Relaxed structures: In2Ga3AlSb6

In In2Ga3AlSb6, one In atom in 6 (site 2 of 2) was replaced by Ge or Cd. All runs used one cell of 36 atoms, in which the atoms and the lattice relaxed.

Ge substituting for In (site 2 of 2) in In2Ga3AlSb6 (P3m1), 1 in 6, relaxed in r2SCAN (VASP):
{"group": "P31m", "cell": {"a": 7.669, "c": 21.846}, "sites": [["Al", "3c", 0, 0.6677, 0.1677], ["Ga", "1a", 0, 0, 0.6684], ["Ga", "2b", "1/3", "2/3", 0.666], ["Ga", "3c", 0, 0.6652, 0.8274], ["Ga", "3c", 0, 0.6696, 0.5066], ["Ge", "1a", 0, 0, 0.3367], ["In", "1a", 0, 0, 0.994], ["In", "2b", "1/3", "2/3", 0.3346], ["In", "2b", "1/3", "2/3", 0.9963], ["Sb", "1a", 0, 0, 0.2104], ["Sb", "1a", 0, 0, 0.5457], ["Sb", "1a", 0, 0, 0.8648], ["Sb", "2b", "1/3", "2/3", 0.2057], ["Sb", "2b", "1/3", "2/3", 0.5428], ["Sb", "2b", "1/3", "2/3", 0.8667], ["Sb", "3c", 0, 0.6654, 0.7048], ["Sb", "3c", 0, 0.6689, 0.0456], ["Sb", "3c", 0, 0.6779, 0.3833]]}

Ge substituting for In (site 2 of 2) in In2Ga3AlSb6 (P3m1), 1 in 6, relaxed in PBEsol (VASP):
{"group": "P31m", "cell": {"a": 7.64, "c": 21.731}, "sites": [["Al", "3c", 0, 0.6683, 0.1678], ["Ga", "1a", 0, 0, 0.6686], ["Ga", "2b", "1/3", "2/3", 0.666], ["Ga", "3c", 0, 0.6651, 0.8275], ["Ga", "3c", 0, 0.6693, 0.5067], ["Ge", "1a", 0, 0, 0.3371], ["In", "1a", 0, 0, 0.9935], ["In", "2b", "1/3", "2/3", 0.3345], ["In", "2b", "1/3", "2/3", 0.9963], ["Sb", "1a", 0, 0, 0.211], ["Sb", "1a", 0, 0, 0.5457], ["Sb", "1a", 0, 0, 0.8644], ["Sb", "2b", "1/3", "2/3", 0.2056], ["Sb", "2b", "1/3", "2/3", 0.5428], ["Sb", "2b", "1/3", "2/3", 0.8667], ["Sb", "3c", 0, 0.6652, 0.7047], ["Sb", "3c", 0, 0.6693, 0.0453], ["Sb", "3c", 0, 0.6772, 0.3834]]}

Cd substituting for In (site 2 of 2) in In2Ga3AlSb6 (P3m1), 1 in 6, relaxed in r2SCAN (VASP) (doubtful: two programs disagree under PBEsol):
{"group": "P31m", "cell": {"a": 7.631, "c": 22.068}, "sites": [["Al", "3c", 0, 0.3329, 0.832], ["Cd", "1a", 0, 0, 0.6688], ["Ga", "1a", 0, 0, 0.3348], ["Ga", "2b", "1/3", "2/3", 0.3339], ["Ga", "3c", 0, 0.3325, 0.1736], ["Ga", "3c", 0, 0.3347, 0.4953], ["In", "1a", 0, 0, 0.0043], ["In", "2b", "1/3", "2/3", 0.0062], ["In", "2b", "1/3", "2/3", 0.6622], ["Sb", "1a", 0, 0, 0.1328], ["Sb", "1a", 0, 0, 0.4555], ["Sb", "1a", 0, 0, 0.7948], ["Sb", "2b", "1/3", "2/3", 0.134], ["Sb", "2b", "1/3", "2/3", 0.4547], ["Sb", "2b", "1/3", "2/3", 0.792], ["Sb", "3c", 0, 0.3265, 0.6149], ["Sb", "3c", 0, 0.3327, 0.2942], ["Sb", "3c", 0, 0.3353, 0.9541]]}

Cd substituting for In (site 2 of 2) in In2Ga3AlSb6 (P3m1), 1 in 6, relaxed in PBEsol (VASP) (doubtful: two programs disagree under PBEsol):
{"group": "P31m", "cell": {"a": 7.596, "c": 21.927}, "sites": [["Al", "3c", 0, 0.6666, 0.1682], ["Cd", "1a", 0, 0, 0.3309], ["Ga", "1a", 0, 0, 0.6654], ["Ga", "2b", "1/3", "2/3", 0.6662], ["Ga", "3c", 0, 0.6656, 0.5047], ["Ga", "3c", 0, 0.6676, 0.8266], ["In", "1a", 0, 0, 0.9956], ["In", "2b", "1/3", "2/3", 0.3382], ["In", "2b", "1/3", "2/3", 0.9934], ["Sb", "1a", 0, 0, 0.2054], ["Sb", "1a", 0, 0, 0.5444], ["Sb", "1a", 0, 0, 0.8671], ["Sb", "2b", "1/3", "2/3", 0.2085], ["Sb", "2b", "1/3", "2/3", 0.545], ["Sb", "2b", "1/3", "2/3", 0.8656], ["Sb", "3c", 0, 0.6644, 0.0458], ["Sb", "3c", 0, 0.6673, 0.7059], ["Sb", "3c", 0, 0.675, 0.3848]]}
